Relaxed structures: V4AuSiC2

One point defect at a time was put into V4AuSiC2: C-on-Si antisite; Si-on-Au antisite; V-on-Au antisite. The perfect cell has 32 atoms. Its lattice was held, and the atoms relaxed.

V4AuSiC2 (P-6m2), relaxed in r2SCAN+SOC:
{"group": "P-6m2", "cell": {"a": 2.945, "c": 12.564}, "sites": [["Au", "1a", 0, 0, 0], ["C", "2i", "2/3", "1/3", 0.2604], ["Si", "1d", "1/3", "2/3", 0.5], ["V", "2g", 0, 0, 0.3492], ["V", "2h", "1/3", "2/3", 0.1775]]}

A neutral C-on-Si antisite in V4AuSiC2 (P-6m2), 32-atom cell, relaxed in r2SCAN:
{"group": "P-6m2", "cell": {"a": 5.894, "c": 12.575}, "sites": [["Au", "1c", "1/3", "2/3", 0], ["Au", "3j", 0.3332, 0.1666, 0], ["C", "1b", 0, 0, 0.5], ["C", "2i", "2/3", "1/3", 0.2724], ["C", "6n", 0.1655, 0.331, 0.2672], ["Si", "3k", 0.0133, 0.5067, 0.5], ["V", "2g", 0, 0, 0.1842], ["V", "2h", "1/3", "2/3", 0.3512], ["V", "6n", 0.32, 0.16, 0.3628], ["V", "6n", 0.5034, 0.0068, 0.1852]]}

A neutral C-on-Si antisite in V4AuSiC2 (P-6m2), 32-atom cell, relaxed in PBEsol:
{"group": "P-6m2", "cell": {"a": 5.838, "c": 12.581}, "sites": [["Au", "1c", "1/3", "2/3", 0], ["Au", "3j", 0.3336, 0.1668, 0], ["C", "1b", 0, 0, 0.5], ["C", "2i", "2/3", "1/3", 0.2721], ["C", "6n", 0.1655, 0.3311, 0.2664], ["Si", "3k", 0.0125, 0.5062, 0.5], ["V", "2g", 0, 0, 0.1825], ["V", "2h", "1/3", "2/3", 0.3502], ["V", "6n", 0.3199, 0.1599, 0.3607], ["V", "6n", 0.5031, 0.0061, 0.184]]}

A neutral C-on-Si antisite in V4AuSiC2 (P-6m2), 32-atom cell, relaxed in r2SCAN+SOC:
{"group": "P-6m2", "cell": {"a": 5.89, "c": 12.564}, "sites": [["Au", "1c", "1/3", "2/3", 0], ["Au", "3j", 0.3333, 0.1666, 0], ["C", "1b", 0, 0, 0.5], ["C", "2i", "2/3", "1/3", 0.2719], ["C", "6n", 0.1655, 0.3311, 0.2668], ["Si", "3k", 0.0129, 0.5064, 0.5], ["V", "2g", 0, 0, 0.1834], ["V", "2h", "1/3", "2/3", 0.351], ["V", "6n", 0.3201, 0.16, 0.3624], ["V", "6n", 0.5032, 0.0065, 0.1845]]}

A neutral Si-on-Au antisite in V4AuSiC2 (P-6m2), 32-atom cell, relaxed in r2SCAN:
{"group": "P-6m2", "cell": {"a": 5.894, "c": 12.575}, "sites": [["Au", "3j", 0.5007, 0.0013, 0], ["C", "2h", "1/3", "2/3", 0.2581], ["C", "6n", 0.3309, 0.1655, 0.2589], ["Si", "1a", 0, 0, 0], ["Si", "1f", "2/3", "1/3", 0.5], ["Si", "3k", 0.1687, 0.3375, 0.5], ["V", "2g", 0, 0, 0.3485], ["V", "2i", "2/3", "1/3", 0.1782], ["V", "6n", 0.0011, 0.5006, 0.3475], ["V", "6n", 0.1664, 0.3329, 0.1749]]}

A neutral Si-on-Au antisite in V4AuSiC2 (P-6m2), 32-atom cell, relaxed in PBEsol:
{"group": "P-6m2", "cell": {"a": 5.838, "c": 12.581}, "sites": [["Au", "3j", 0.5006, 0.0013, 0], ["C", "2h", "1/3", "2/3", 0.2579], ["C", "6n", 0.3313, 0.1656, 0.2588], ["Si", "1a", 0, 0, 0], ["Si", "1f", "2/3", "1/3", 0.5], ["Si", "3k", 0.1682, 0.3363, 0.5], ["V", "2g", 0, 0, 0.3472], ["V", "2i", "2/3", "1/3", 0.1771], ["V", "6n", 0.0011, 0.5005, 0.3465], ["V", "6n", 0.1664, 0.3328, 0.1743]]}

A neutral Si-on-Au antisite in V4AuSiC2 (P-6m2), 32-atom cell, relaxed in r2SCAN+SOC:
{"group": "P-6m2", "cell": {"a": 5.89, "c": 12.564}, "sites": [["Au", "3j", 0.5007, 0.0015, 0], ["C", "2h", "1/3", "2/3", 0.258], ["C", "6n", 0.331, 0.1655, 0.2587], ["Si", "1a", 0, 0, 0], ["Si", "1f", "2/3", "1/3", 0.5], ["Si", "3k", 0.1687, 0.3373, 0.5], ["V", "2g", 0, 0, 0.3484], ["V", "2i", "2/3", "1/3", 0.1776], ["V", "6n", 0.0011, 0.5005, 0.3475], ["V", "6n", 0.1665, 0.333, 0.1744]]}

A neutral V-on-Au antisite in V4AuSiC2 (P-6m2), 32-atom cell, relaxed in r2SCAN:
{"group": "P-6m2", "cell": {"a": 5.894, "c": 12.575}, "sites": [["Au", "3j", 0.004, 0.502, 0], ["C", "2h", "1/3", "2/3", 0.2578], ["C", "6n", 0.3329, 0.1665, 0.2592], ["Si", "1f", "2/3", "1/3", 0.5], ["Si", "3k", 0.167, 0.3339, 0.5], ["V", "1a", 0, 0, 0], ["V", "2g", 0, 0, 0.3485], ["V", "2i", "2/3", "1/3", 0.1751], ["V", "6n", 0, 0.5, 0.3485], ["V", "6n", 0.1649, 0.3298, 0.1743]]}

A neutral V-on-Au antisite in V4AuSiC2 (P-6m2), 32-atom cell, relaxed in PBEsol:
{"group": "P-6m2", "cell": {"a": 5.838, "c": 12.581}, "sites": [["Au", "3j", 0.0038, 0.5019, 0], ["C", "2h", "1/3", "2/3", 0.2573], ["C", "6n", 0.3331, 0.1665, 0.2589], ["Si", "1f", "2/3", "1/3", 0.5], ["Si", "3k", 0.1666, 0.3331, 0.5], ["V", "1a", 0, 0, 0], ["V", "2g", 0, 0, 0.3469], ["V", "2i", "2/3", "1/3", 0.1744], ["V", "6n", 0.1651, 0.3303, 0.1735], ["V", "6n", 0.5, 0, 0.3474]]}

A neutral V-on-Au antisite in V4AuSiC2 (P-6m2), 32-atom cell, relaxed in r2SCAN+SOC:
{"group": "P-6m2", "cell": {"a": 5.89, "c": 12.564}, "sites": [["Au", "3j", 0.0042, 0.5021, 0], ["C", "2h", "1/3", "2/3", 0.2577], ["C", "6n", 0.333, 0.1665, 0.259], ["Si", "1f", "2/3", "1/3", 0.5], ["Si", "3k", 0.1669, 0.3339, 0.5], ["V", "1a", 0, 0, 0], ["V", "2g", 0, 0, 0.3484], ["V", "2i", "2/3", "1/3", 0.1746], ["V", "6n", 0.165, 0.3299, 0.1739], ["V", "6n", 0.5, 0, 0.3484]]}
